Computed properties of ZnScGaS3Te (P1)

This crystal was derived from ZnAl2Se3Te (P1) by replacing 50% of the Al by Ga in an ordered pattern, then replacing Al by Sc, then replacing Se by S.

How was it computed?
r2SCAN: meta-GGA DFT (our DFT code), gave the structure
HSE06: hybrid DFT (our DFT code), at the r2SCAN geometry
PBEsol: plane-wave DFT (our DFT code), relaxed for itself

Computing times, on virtual CPUs of a shared AMD EPYC server
Method | k-points | One run
r2SCAN (our DFT code) | 5×5×5 | 2.3 min on 1 CPU
PBEsol (our DFT code) | 5×5×5 | 76 s on 1 CPU
LAK (VASP) | 5×5×5 | not given
HISS (our DFT code) | 3×3×3 | 80 s on 1 CPU
HSE06 (our DFT code) | 3×3×3 | 76 s on 1 CPU
One run is the wall time to compute the 7-atom cell from scratch, at fixed geometry with those k-points, plus any analysis of its bands, orbitals and charges, which differs between methods.

Spin-orbit coupling is left out of the properties listed below, though the crystal holds Te. The formation energy's elemental references include the S8 molecule.

What does the calculation predict?
Property | r2SCAN | HSE06 | PBEsol
Band gap (eV) | 2.18 | 2.84 | 1.83
Formation energy (eV/atom) | −1.103 | n/a | −0.910
Volume per atom (Å³) | 25.53 | n/a | 24.26
Mean static permittivity | 9.9 | n/a | 12.5

In r2SCAN the gap is indirect; the valence edge is mainly Te p and S p; the conduction edge is mainly Sc d. MS1 in the program VASP has no result, as its relaxation didn't settle in 14 steps.

What is known of its stability?
At 0 K, r2SCAN finds no imaginary vibration at the zone centre, though the machine-learned potential MACE-MPA-0+D3(BJ) finds a vibration that is very soft or unstable.

Where are the atoms?
data_ZnScGaS3Te
_symmetry_space_group_name_H-M 'P1'
_symmetry_Int_Tables_number 1
_cell_length_a 5.704
_cell_length_b 5.972
_cell_length_c 6.542
_cell_angle_alpha 114.45
_cell_angle_beta 115.28
_cell_angle_gamma 90.47
loop_
_atom_site_label
_atom_site_fract_x
_atom_site_fract_y
_atom_site_fract_z
Ga1 0.2627 0.7766 0.5125
Sc1 0.4483 0.5104 0.9657
Zn1 0.0081 0.0013 0.0041
S1 0.3649 0.8818 0.2575
S2 0.6247 0.671 0.7574
S3 0.1314 0.1027 0.7484
Te1 0.8799 0.3855 0.2888